Trigonal Cu6Hf2TaAs6 from first principles

Cu6Hf2TaAs6 was built from Cu2HfAs2 (P-3m1) by replacing 33.3% of the Hf by Zr in an ordered pattern, then replacing Zr by Ta.

Method
r2SCAN: meta-GGA DFT (VASP), gave the structure
HSE06: hybrid DFT (VASP), at the r2SCAN geometry
PBEsol: plane-wave DFT (VASP), relaxed for itself
PET-MAD-S 1.6: machine-learned potential, relaxed for itself

Computing times, on virtual CPUs of a shared Intel Xeon server
Method | k-points | One run
r2SCAN (VASP) | 6×6×6 | not given
r2SCAN (GPAW) | 6×6×6 | 28 min on 8 CPUs
PBEsol (VASP) | 6×6×6 | not given
HSE06 (VASP) | 6×6×6 | not given
PET-MAD-S 1.6 | n/a | under 1 s on 1 CPU
One run is the wall time to compute the 15-atom cell from scratch, at fixed geometry with those k-points, plus any analysis of its bands, orbitals and charges, which differs between methods. HSE06 (VASP) takes its exact exchange from every second k-point along each axis.

HSE06 tends to make a metal's bands too wide and its moments too large, so a GGA is often nearer to measurement. The density of states is a broadened average over interpolated bands, and can be 20% or more from the value at the Fermi level itself.

Structure
The crystal is trigonal (P-31m). Its primitive cell in fractional coordinates:
a, b, c = 6.381, 6.725, 6.725 Å; α, β, γ = 60°, 90°, 90°
Cu 0.6262 0.3353 0.6647
Cu 0.6262 0.6647 0
Cu 0.6262 0 0.3353
Cu 0.3738 0.3353 0
Cu 0.3738 0.6647 0.3353
Cu 0.3738 0 0.6647
As 0.2403 0.3287 0.6713
As 0.2403 0.6713 0
As 0.2403 0 0.3287
As 0.7597 0.3287 0
As 0.7597 0.6713 0.3287
As 0.7597 0 0.6713
Ta 0 0 0
Hf 0 0.3333 0.3333
Hf 0 0.6667 0.6667

Stability
At 0 K, PET-MAD-S 1.6 finds no imaginary vibration at the zone centre.

Properties
Formation energy (eV/atom): r2SCAN gives −0.351, PBEsol gives −0.282, PET-MAD-S 1.6 gives −0.370
Volume per atom (Å³): r2SCAN gives 16.66, PBEsol gives 16.33, PET-MAD-S 1.6 gives 16.57
Bulk modulus (GPa): PET-MAD-S 1.6 gives 120
Density of states within 0.4 eV of E_F (states/eV per atom): r2SCAN gives 0.33, HSE06 gives 0.26, PBEsol gives 0.35

It has no band gap in r2SCAN. It has none in HSE06 either.